Relaxed structures: ZrSn3S6Se2

In ZrSn3S6Se2, one Se atom in 6 (next to 3 Zr) was replaced by As, Sb or Te. All runs used one cell of 36 atoms, in which the atoms and the lattice relaxed.

As substituting for Se (next to 3 Zr) in ZrSn3S6Se2 (P3m1), 1 in 6, relaxed in r2SCAN+D3(BJ):
{"group": "P31m", "cell": {"a": 6.406, "c": 23.838}, "sites": [["As", "1a", 0, 0, 0.6289], ["S", "3c", 0, 0.3317, 0.7493], ["S", "3c", 0, 0.3333, 0.9969], ["S", "3c", 0, 0.3334, 0.2552], ["S", "3c", 0, 0.3338, 0.5014], ["S", "3c", 0, 0.6658, 0.871], ["S", "3c", 0, 0.6667, 0.3767], ["Se", "1a", 0, 0, 0.1254], ["Se", "2b", "1/3", "2/3", 0.1254], ["Se", "2b", "1/3", "2/3", 0.6288], ["Sn", "1a", 0, 0, 0.3162], ["Sn", "1a", 0, 0, 0.8108], ["Sn", "2b", "1/3", "2/3", 0.3162], ["Sn", "2b", "1/3", "2/3", 0.8101], ["Sn", "3c", 0, 0.6667, 0.0581], ["Zr", "3c", 0, 0.6696, 0.5606]]}

As substituting for Se (next to 3 Zr) in ZrSn3S6Se2 (P3m1), 1 in 6, relaxed in rVV10:
{"group": "P31m", "cell": {"a": 6.532, "c": 23.559}, "sites": [["As", "1a", 0, 0, 0.6301], ["S", "3c", 0, 0.3309, 0.7479], ["S", "3c", 0, 0.3333, 0.9946], ["S", "3c", 0, 0.3334, 0.2526], ["S", "3c", 0, 0.3341, 0.5003], ["S", "3c", 0, 0.6654, 0.8739], ["S", "3c", 0, 0.6667, 0.3784], ["Se", "1a", 0, 0, 0.1279], ["Se", "2b", "1/3", "2/3", 0.1278], ["Se", "2b", "1/3", "2/3", 0.6294], ["Sn", "1a", 0, 0, 0.3158], ["Sn", "1a", 0, 0, 0.812], ["Sn", "2b", "1/3", "2/3", 0.3158], ["Sn", "2b", "1/3", "2/3", 0.8109], ["Sn", "3c", 0, 0.6667, 0.0579], ["Zr", "3c", 0, 0.6699, 0.5598]]}

As substituting for Se (next to 3 Zr) in ZrSn3S6Se2 (P3m1), 1 in 6, relaxed in r2SCAN+rVV10:
{"group": "P31m", "cell": {"a": 6.41, "c": 23.882}, "sites": [["As", "1a", 0, 0, 0.6291], ["S", "3c", 0, 0.3318, 0.7493], ["S", "3c", 0, 0.3333, 0.9969], ["S", "3c", 0, 0.3334, 0.2552], ["S", "3c", 0, 0.3338, 0.5016], ["S", "3c", 0, 0.6658, 0.8709], ["S", "3c", 0, 0.6667, 0.3767], ["Se", "1a", 0, 0, 0.1254], ["Se", "2b", "1/3", "2/3", 0.1254], ["Se", "2b", "1/3", "2/3", 0.6289], ["Sn", "1a", 0, 0, 0.3161], ["Sn", "1a", 0, 0, 0.8107], ["Sn", "2b", "1/3", "2/3", 0.3161], ["Sn", "2b", "1/3", "2/3", 0.81], ["Sn", "3c", 0, 0.6667, 0.0581], ["Zr", "3c", 0, 0.6696, 0.5607]]}

Sb substituting for Se (next to 3 Zr) in ZrSn3S6Se2 (P3m1), 1 in 6, spin-polarized, relaxed in r2SCAN+D3(BJ):
{"group": "P31m", "cell": {"a": 6.393, "c": 24.345}, "sites": [["S", "3c", 0, 0.3327, 0.4981], ["S", "3c", 0, 0.3333, 0.2529], ["S", "3c", 0, 0.3334, 0.9991], ["S", "3c", 0, 0.3358, 0.7559], ["S", "3c", 0, 0.6666, 0.3721], ["S", "3c", 0, 0.6687, 0.8753], ["Sb", "1a", 0, 0, 0.6387], ["Se", "1a", 0, 0, 0.1251], ["Se", "2b", "1/3", "2/3", 0.1251], ["Se", "2b", "1/3", "2/3", 0.6248], ["Sn", "1a", 0, 0, 0.3126], ["Sn", "1a", 0, 0, 0.815], ["Sn", "2b", "1/3", "2/3", 0.3126], ["Sn", "2b", "1/3", "2/3", 0.8162], ["Sn", "3c", 0, 0.6666, 0.059], ["Zr", "3c", 0, 0.6648, 0.5548]]}

Sb substituting for Se (next to 3 Zr) in ZrSn3S6Se2 (P3m1), 1 in 6, spin-polarized, relaxed in rVV10:
{"group": "P31m", "cell": {"a": 6.518, "c": 24.025}, "sites": [["S", "3c", 0, 0.3322, 0.4974], ["S", "3c", 0, 0.3333, 0.2505], ["S", "3c", 0, 0.3335, 0.9967], ["S", "3c", 0, 0.3351, 0.7535], ["S", "3c", 0, 0.6666, 0.3741], ["S", "3c", 0, 0.6686, 0.8774], ["Sb", "1a", 0, 0, 0.641], ["Se", "1a", 0, 0, 0.1275], ["Se", "2b", "1/3", "2/3", 0.1276], ["Se", "2b", "1/3", "2/3", 0.6263], ["Sn", "1a", 0, 0, 0.3125], ["Sn", "1a", 0, 0, 0.8154], ["Sn", "2b", "1/3", "2/3", 0.3125], ["Sn", "2b", "1/3", "2/3", 0.8162], ["Sn", "3c", 0, 0.6665, 0.0589], ["Zr", "3c", 0, 0.6638, 0.5544]]}

Sb substituting for Se (next to 3 Zr) in ZrSn3S6Se2 (P3m1), 1 in 6, spin-polarized, relaxed in r2SCAN+rVV10:
{"group": "P31m", "cell": {"a": 6.397, "c": 24.413}, "sites": [["S", "3c", 0, 0.3327, 0.498], ["S", "3c", 0, 0.3333, 0.2527], ["S", "3c", 0, 0.3334, 0.9994], ["S", "3c", 0, 0.3358, 0.7561], ["S", "3c", 0, 0.6666, 0.3718], ["S", "3c", 0, 0.6687, 0.8753], ["Sb", "1a", 0, 0, 0.6385], ["Se", "1a", 0, 0, 0.1252], ["Se", "2b", "1/3", "2/3", 0.1253], ["Se", "2b", "1/3", "2/3", 0.6246], ["Sn", "1a", 0, 0, 0.3124], ["Sn", "1a", 0, 0, 0.8151], ["Sn", "2b", "1/3", "2/3", 0.3124], ["Sn", "2b", "1/3", "2/3", 0.8163], ["Sn", "3c", 0, 0.6666, 0.0592], ["Zr", "3c", 0, 0.6647, 0.5547]]}

Te substituting for Se (next to 3 Zr) in ZrSn3S6Se2 (P3m1), 1 in 6, relaxed in r2SCAN+D3(BJ):
{"group": "P31m", "cell": {"a": 6.419, "c": 24.282}, "sites": [["S", "3c", 0, 0.3296, 0.4981], ["S", "3c", 0, 0.3332, 0.2531], ["S", "3c", 0, 0.3334, 0.9995], ["S", "3c", 0, 0.3355, 0.7564], ["S", "3c", 0, 0.6665, 0.3722], ["S", "3c", 0, 0.6681, 0.8755], ["Se", "1a", 0, 0, 0.1254], ["Se", "2b", "1/3", "2/3", 0.1254], ["Se", "2b", "1/3", "2/3", 0.6225], ["Sn", "1a", 0, 0, 0.3129], ["Sn", "1a", 0, 0, 0.8155], ["Sn", "2b", "1/3", "2/3", 0.3128], ["Sn", "2b", "1/3", "2/3", 0.8164], ["Sn", "3c", 0, 0.6666, 0.0594], ["Te", "1a", 0, 0, 0.634], ["Zr", "3c", 0, 0.6626, 0.5551]]}

Te substituting for Se (next to 3 Zr) in ZrSn3S6Se2 (P3m1), 1 in 6, relaxed in rVV10:
{"group": "P31m", "cell": {"a": 6.542, "c": 23.986}, "sites": [["S", "3c", 0, 0.3294, 0.4973], ["S", "3c", 0, 0.3332, 0.2505], ["S", "3c", 0, 0.3335, 0.9969], ["S", "3c", 0, 0.3359, 0.7548], ["S", "3c", 0, 0.6664, 0.3739], ["S", "3c", 0, 0.6683, 0.8783], ["Se", "1a", 0, 0, 0.1276], ["Se", "2b", "1/3", "2/3", 0.1277], ["Se", "2b", "1/3", "2/3", 0.624], ["Sn", "1a", 0, 0, 0.3125], ["Sn", "1a", 0, 0, 0.8163], ["Sn", "2b", "1/3", "2/3", 0.3124], ["Sn", "2b", "1/3", "2/3", 0.8171], ["Sn", "3c", 0, 0.6666, 0.0591], ["Te", "1a", 0, 0, 0.6354], ["Zr", "3c", 0, 0.662, 0.5545]]}

Te substituting for Se (next to 3 Zr) in ZrSn3S6Se2 (P3m1), 1 in 6, relaxed in r2SCAN+rVV10:
{"group": "P31m", "cell": {"a": 6.424, "c": 24.336}, "sites": [["S", "3c", 0, 0.3296, 0.4982], ["S", "3c", 0, 0.3332, 0.253], ["S", "3c", 0, 0.3334, 0.9996], ["S", "3c", 0, 0.3355, 0.7565], ["S", "3c", 0, 0.6665, 0.372], ["S", "3c", 0, 0.6681, 0.8756], ["Se", "1a", 0, 0, 0.1254], ["Se", "2b", "1/3", "2/3", 0.1254], ["Se", "2b", "1/3", "2/3", 0.6225], ["Sn", "1a", 0, 0, 0.3127], ["Sn", "1a", 0, 0, 0.8155], ["Sn", "2b", "1/3", "2/3", 0.3126], ["Sn", "2b", "1/3", "2/3", 0.8165], ["Sn", "3c", 0, 0.6666, 0.0594], ["Te", "1a", 0, 0, 0.6339], ["Zr", "3c", 0, 0.6625, 0.5551]]}
